Relaxed structures: In6TeSe3S2

In a sheet of In6TeSe3S2, a fraction x of the In atoms was replaced by Al. Every composition used one cell of 12 atoms with 6 of these sites, and the atoms and the in-plane lattice relaxed.

A sheet of AlIn5TeSe3S2, relaxed in PBEsol:
12
Lattice="-6.8184 -0.0113 0 3.3994 -5.9106 0 0 0 18.4568" pbc="T T F"
Te -0.045 -0.077 6.474
Se -0.051 -3.868 6.684
Se -3.325 -1.979 6.684
In -1.088 -5.913 7.91
In -4.577 -3.899 7.91
In -1.161 -2.011 8.211
In -1.108 -5.916 10.679
In -4.569 -3.917 10.679
Al -1.171 -2.027 10.893
S -0.07 -3.842 11.808
S -3.293 -1.982 11.808
Se -0.057 -0.099 11.937

A sheet of Al4In2TeSe3S2, relaxed in PBEsol:
12
Lattice="-6.5772 0.015 0 3.3017 -5.7141 0 0 0 18.228" pbc="T T F"
Te -3.299 -5.637 6.505
Se 0.083 -3.822 6.675
Se -3.334 -1.943 6.675
Al -4.287 0.005 7.685
Al -4.418 -3.718 7.942
In -1.118 -1.959 8.133
In -4.34 0.006 10.356
Al 2.164 -3.749 10.556
Al -1.126 -1.965 10.778
S 0.081 -3.735 11.623
S -3.268 -2 11.623
Se 3.209 -5.677 11.712

A sheet of Al5InTeSe3S2, relaxed in PBEsol:
12
Lattice="-6.4826 0 0 3.2413 -5.6418 0 0 0 18.1518" pbc="T T F"
Te -0.068 0 6.477
Se 0.037 -3.69 6.648
Se -3.204 -1.952 6.648
Al -4.362 -3.683 7.857
Al -1.121 -1.959 7.857
In -4.252 0 8.048
Al -4.354 -3.699 10.454
Al -1.113 -1.943 10.454
Al -4.248 0 10.669
S 0.018 -3.73 11.531
S -3.223 -1.912 11.531
Se -0.04 0 11.617

A sheet of Al6TeSe3S2, relaxed in PBEsol:
12
Lattice="-6.4333 0 0 3.2167 -5.5714 0 0 0 18.0755" pbc="T T F"
Te 0 0 6.533
Se 0 -3.714 6.646
Se -3.217 -1.857 6.646
Al 2.087 -3.615 7.875
Al -1.129 -1.956 7.875
Al -4.175 0 7.875
Al 2.1 -3.638 10.452
Al -1.116 -1.933 10.452
Al -4.201 0 10.452
S 0 -3.714 11.493
S -3.217 -1.857 11.493
Se 0 0 11.531
